Relaxed structures: AlB5N4P2

In AlB5N4P2, every Al atom was replaced by Ga or In. Each began in the structure of AlB5N4P2, and the atoms and the lattice relaxed within its symmetry.

AlB5N4P2 (P3m1), unstable to distortion according to a learned potential, relaxed in PBE+D3(BJ) (VASP):
{"group": "P3m1", "cell": {"a": 2.671, "c": 20.471}, "sites": [["Al", "1a", 0, 0, 0.2703], ["B", "1a", 0, 0, 0.0875], ["B", "1a", 0, 0, 0.4497], ["B", "1a", 0, 0, 0.53], ["B", "1a", 0, 0, 0.7582], ["B", "1a", 0, 0, 0.9209], ["N", "1b", "1/3", "2/3", 0.2328], ["N", "1b", "1/3", "2/3", 0.9207], ["N", "1c", "2/3", "1/3", 0.0867], ["N", "1c", "2/3", "1/3", 0.7581], ["P", "1b", "1/3", "2/3", 0.5897], ["P", "1c", "2/3", "1/3", 0.3952]]}

GaB5N4P2 (P3m1), unstable to distortion according to a learned potential, relaxed in PBE+D3(BJ) (VASP):
{"group": "P3m1", "cell": {"a": 2.677, "c": 20.621}, "sites": [["B", "1a", 0, 0, 0.0852], ["B", "1a", 0, 0, 0.4515], ["B", "1a", 0, 0, 0.5311], ["B", "1a", 0, 0, 0.7582], ["B", "1a", 0, 0, 0.9215], ["Ga", "1a", 0, 0, 0.2729], ["N", "1b", "1/3", "2/3", 0.2274], ["N", "1b", "1/3", "2/3", 0.9212], ["N", "1c", "2/3", "1/3", 0.0847], ["N", "1c", "2/3", "1/3", 0.758], ["P", "1b", "1/3", "2/3", 0.5899], ["P", "1c", "2/3", "1/3", 0.3983]]}

InB5N4P2 (P3m1), unstable to distortion according to a learned potential, relaxed in PBE+D3(BJ) (VASP):
{"group": "P3m1", "cell": {"a": 2.63, "c": 22.697}, "sites": [["B", "1a", 0, 0, 0.0578], ["B", "1a", 0, 0, 0.4824], ["B", "1a", 0, 0, 0.5548], ["B", "1a", 0, 0, 0.763], ["B", "1a", 0, 0, 0.9099], ["In", "1a", 0, 0, 0.2717], ["N", "1b", "1/3", "2/3", 0.1931], ["N", "1b", "1/3", "2/3", 0.9096], ["N", "1c", "2/3", "1/3", 0.0571], ["N", "1c", "2/3", "1/3", 0.7628], ["P", "1b", "1/3", "2/3", 0.6097], ["P", "1c", "2/3", "1/3", 0.4282]]}
